Relaxed structures: Zr5NbCN5

In Zr5NbCN5, one Nb atom in 4 was replaced by Sb or Ta. All runs used one cell of 48 atoms, in which the atoms and the lattice relaxed.

Zr5NbCN5 (P4/mmm), relaxed in BEEF-vdW (VASP):
{"group": "P4/mmm", "cell": {"a": 3.245, "c": 13.824}, "sites": [["C", "1d", 0.5, 0.5, 0.5], ["N", "1a", 0, 0, 0], ["N", "2g", 0, 0, 0.3282], ["N", "2h", 0.5, 0.5, 0.1661], ["Nb", "1c", 0.5, 0.5, 0], ["Zr", "1b", 0, 0, 0.5], ["Zr", "2g", 0, 0, 0.1593], ["Zr", "2h", 0.5, 0.5, 0.3346]]}

Zr5NbCN5 (P4/mmm), relaxed in HSE06 (our DFT code):
{"group": "P4/mmm", "cell": {"a": 3.217, "c": 13.71}, "sites": [["C", "1d", 0.5, 0.5, 0.5], ["N", "1a", 0, 0, 0], ["N", "2g", 0, 0, 0.3277], ["N", "2h", 0.5, 0.5, 0.1662], ["Nb", "1c", 0.5, 0.5, 0], ["Zr", "1b", 0, 0, 0.5], ["Zr", "2g", 0, 0, 0.1585], ["Zr", "2h", 0.5, 0.5, 0.3339]]}

Sb substituting for Nb in Zr5NbCN5 (P4/mmm), 1 in 4, relaxed in r2SCAN (our DFT code):
{"group": "I4/mmm", "cell": {"a": 6.504, "c": 27.601}, "sites": [["C", "4d", 0, 0.5, 0.25], ["C", "4e", 0, 0, 0.25], ["N", "4e", 0, 0, 0.084], ["N", "4e", 0, 0, 0.4164], ["N", "8g", 0, 0.5, 0.0832], ["N", "8h", 0.2457, 0.2457, 0.5], ["N", "16m", 0.2492, 0.2492, 0.3357], ["Nb", "2a", 0, 0, 0], ["Nb", "4c", 0, 0.5, 0], ["Sb", "2b", 0, 0, 0.5], ["Zr", "4e", 0, 0, 0.1674], ["Zr", "4e", 0, 0, 0.3321], ["Zr", "8f", 0.25, 0.25, 0.25], ["Zr", "8g", 0, 0.5, 0.1674], ["Zr", "16m", 0.2439, 0.2439, 0.0808]]}

Sb substituting for Nb in Zr5NbCN5 (P4/mmm), 1 in 4, relaxed in PBEsol (our DFT code):
{"group": "I4/mmm", "cell": {"a": 6.456, "c": 27.378}, "sites": [["C", "4d", 0, 0.5, 0.25], ["C", "4e", 0, 0, 0.2498], ["N", "4e", 0, 0, 0.0831], ["N", "4e", 0, 0, 0.4161], ["N", "8g", 0, 0.5, 0.0828], ["N", "8h", 0.2491, 0.2491, 0.5], ["N", "16m", 0.2492, 0.2492, 0.3352], ["Nb", "2a", 0, 0, 0], ["Nb", "4c", 0, 0.5, 0], ["Sb", "2b", 0, 0, 0.5], ["Zr", "4e", 0, 0, 0.1667], ["Zr", "4e", 0, 0, 0.3322], ["Zr", "8f", 0.25, 0.25, 0.25], ["Zr", "8g", 0, 0.5, 0.167], ["Zr", "16m", 0.2448, 0.2448, 0.0814]]}

Sb substituting for Nb in Zr5NbCN5 (P4/mmm), 1 in 4, relaxed in BEEF-vdW (VASP):
{"group": "I4/mmm", "cell": {"a": 6.526, "c": 27.702}, "sites": [["C", "4d", 0, 0.5, 0.25], ["C", "4e", 0, 0, 0.2501], ["N", "4e", 0, 0, 0.084], ["N", "4e", 0, 0, 0.4162], ["N", "8g", 0, 0.5, 0.0832], ["N", "8h", 0.2482, 0.2482, 0], ["N", "16m", 0.2492, 0.2492, 0.1645], ["Nb", "2b", 0, 0, 0.5], ["Nb", "4c", 0, 0.5, 0], ["Sb", "2a", 0, 0, 0], ["Zr", "4e", 0, 0, 0.1681], ["Zr", "4e", 0, 0, 0.3326], ["Zr", "8f", 0.25, 0.25, 0.25], ["Zr", "8g", 0, 0.5, 0.1676], ["Zr", "16m", 0.2443, 0.2443, 0.419]]}

Sb substituting for Nb in Zr5NbCN5 (P4/mmm), 1 in 4, relaxed in HSE06 (our DFT code):
{"group": "I4/mmm", "cell": {"a": 6.468, "c": 27.469}, "sites": [["C", "4d", 0, 0.5, 0.25], ["C", "4e", 0, 0, 0.25], ["N", "4e", 0, 0, 0.0843], ["N", "4e", 0, 0, 0.4164], ["N", "8g", 0, 0.5, 0.0833], ["N", "8h", 0.2452, 0.2452, 0.5], ["N", "16m", 0.2492, 0.2492, 0.3358], ["Nb", "2a", 0, 0, 0], ["Nb", "4c", 0, 0.5, 0], ["Sb", "2b", 0, 0, 0.5], ["Zr", "4e", 0, 0, 0.1674], ["Zr", "4e", 0, 0, 0.3321], ["Zr", "8f", 0.25, 0.25, 0.25], ["Zr", "8g", 0, 0.5, 0.1673], ["Zr", "16m", 0.2438, 0.2438, 0.0805]]}

Ta substituting for Nb in Zr5NbCN5 (P4/mmm), 1 in 4, relaxed in r2SCAN (our DFT code):
{"group": "I4/mmm", "cell": {"a": 6.469, "c": 27.538}, "sites": [["C", "4d", 0, 0.5, 0.25], ["C", "4e", 0, 0, 0.2503], ["N", "4e", 0, 0, 0.0836], ["N", "4e", 0, 0, 0.419], ["N", "8g", 0, 0.5, 0.083], ["N", "8h", 0.244, 0.244, 0.5], ["N", "16m", 0.2498, 0.2498, 0.3361], ["Nb", "2a", 0, 0, 0], ["Nb", "4c", 0, 0.5, 0], ["Ta", "2b", 0, 0, 0.5], ["Zr", "4e", 0, 0, 0.1673], ["Zr", "4e", 0, 0, 0.333], ["Zr", "8f", 0.25, 0.25, 0.25], ["Zr", "8g", 0, 0.5, 0.1671], ["Zr", "16m", 0.2484, 0.2484, 0.0797]]}

Ta substituting for Nb in Zr5NbCN5 (P4/mmm), 1 in 4, relaxed in PBEsol (our DFT code):
{"group": "I4/mmm", "cell": {"a": 6.423, "c": 27.297}, "sites": [["C", "4d", 0, 0.5, 0.25], ["C", "4e", 0, 0, 0.2498], ["N", "4e", 0, 0, 0.0812], ["N", "4e", 0, 0, 0.417], ["N", "8g", 0, 0.5, 0.0826], ["N", "8h", 0.2458, 0.2458, 0], ["N", "16m", 0.2499, 0.2499, 0.1644], ["Nb", "2b", 0, 0, 0.5], ["Nb", "4c", 0, 0.5, 0], ["Ta", "2a", 0, 0, 0], ["Zr", "4e", 0, 0, 0.1666], ["Zr", "4e", 0, 0, 0.3332], ["Zr", "8f", 0.25, 0.25, 0.25], ["Zr", "8g", 0, 0.5, 0.1667], ["Zr", "16m", 0.2489, 0.2489, 0.4197]]}

Ta substituting for Nb in Zr5NbCN5 (P4/mmm), 1 in 4, relaxed in BEEF-vdW (VASP):
{"group": "I4/mmm", "cell": {"a": 6.491, "c": 27.631}, "sites": [["C", "4d", 0, 0.5, 0.25], ["C", "4e", 0, 0, 0.2502], ["N", "4e", 0, 0, 0.0836], ["N", "4e", 0, 0, 0.4187], ["N", "8g", 0, 0.5, 0.0831], ["N", "8h", 0.245, 0.245, 0.5], ["N", "16m", 0.2498, 0.2498, 0.3359], ["Nb", "2a", 0, 0, 0], ["Nb", "4c", 0, 0.5, 0], ["Ta", "2b", 0, 0, 0.5], ["Zr", "4e", 0, 0, 0.1674], ["Zr", "4e", 0, 0, 0.3328], ["Zr", "8f", 0.25, 0.25, 0.25], ["Zr", "8g", 0, 0.5, 0.1673], ["Zr", "16m", 0.2486, 0.2486, 0.0799]]}

Ta substituting for Nb in Zr5NbCN5 (P4/mmm), 1 in 4, relaxed in HSE06 (our DFT code):
{"group": "I4/mmm", "cell": {"a": 6.434, "c": 27.406}, "sites": [["C", "4d", 0, 0.5, 0.25], ["C", "4e", 0, 0, 0.2503], ["N", "4e", 0, 0, 0.0838], ["N", "4e", 0, 0, 0.419], ["N", "8g", 0, 0.5, 0.0832], ["N", "8h", 0.2441, 0.2441, 0.5], ["N", "16m", 0.2497, 0.2497, 0.3362], ["Nb", "2a", 0, 0, 0], ["Nb", "4c", 0, 0.5, 0], ["Ta", "2b", 0, 0, 0.5], ["Zr", "4e", 0, 0, 0.1673], ["Zr", "4e", 0, 0, 0.333], ["Zr", "8f", 0.25, 0.25, 0.25], ["Zr", "8g", 0, 0.5, 0.1671], ["Zr", "16m", 0.2481, 0.2481, 0.0796]]}
